Crystal record: CaPb2O2Cl2 (C2/m)

The starting structure is a calculated one, made by putting other elements into a structure from the Materials Project or the Crystallography Open Database and relaxing it with the learned potential PET-OMat.

The geometry is from r2SCAN+rVV10 (our DFT code, 500 eV cutoff) under symmetry constraints. Single-point runs followed with the hybrid HSE06 (our DFT code). Values from rVV10 (our DFT code) follow a separate relaxation.

Computing times, on virtual CPUs of a shared AMD EPYC server
Method | k-points | One run
r2SCAN+rVV10 (our DFT code) | 7×7×7 | 96 s on 1 CPU
r2SCAN+rVV10 (VASP) | 7×7×7 | not given
rVV10 (our DFT code) | 7×7×7 | 55 s on 1 CPU
r2SCAN+rVV10 (our DFT code, second run) | 7×7×7 | 51 s on 1 CPU
HSE06 (our DFT code) | 4×4×4 | 80 s on 1 CPU
One run is the wall time to compute the 7-atom cell from scratch, at fixed geometry with those k-points, plus any analysis of its bands, orbitals and charges, which differs between methods. Semilocal runs correct the energies, forces and stresses of HSE06 (our DFT code) for a coarse k-mesh, and a single run's time leaves them out.

Spin-orbit coupling is left out of the properties listed below, though the crystal holds Pb. The HSE06 k-mesh is coarse, which can put its gap about 0.05 eV off.

data_CaPb2O2Cl2
_symmetry_space_group_name_H-M 'C2/m'
_symmetry_Int_Tables_number 12
_cell_length_a 12.802
_cell_length_b 3.812
_cell_length_c 7.831
_cell_angle_alpha 90
_cell_angle_beta 125.41
_cell_angle_gamma 90
loop_
_atom_site_label
_atom_site_fract_x
_atom_site_fract_y
_atom_site_fract_z
O1 0.1976 0 0.0698
Cl1 0.5721 0 0.2994
Ca1 0 0 0
Pb1 0.1802 0 0.7628

Property | Method and value
Band gap (eV) | r2SCAN+rVV10 gives 2.84, HSE06 gives 3.45, rVV10 gives 2.29
Formation energy (eV/atom) | r2SCAN+rVV10 gives −1.998, rVV10 gives −1.929
Volume per atom (Å³) | r2SCAN+rVV10 gives 22.25, rVV10 gives 22.90
Bulk modulus (GPa) | rVV10 gives 32

In r2SCAN+rVV10 the gap is indirect; the valence edge is mainly O p; the conduction edge is mainly Pb p. Local-orbital vdW-DF2 in the program SIESTA disagrees on the volume per atom, giving 25.13 Å³.

At 0 K, rVV10 finds no imaginary vibration at the zone centre.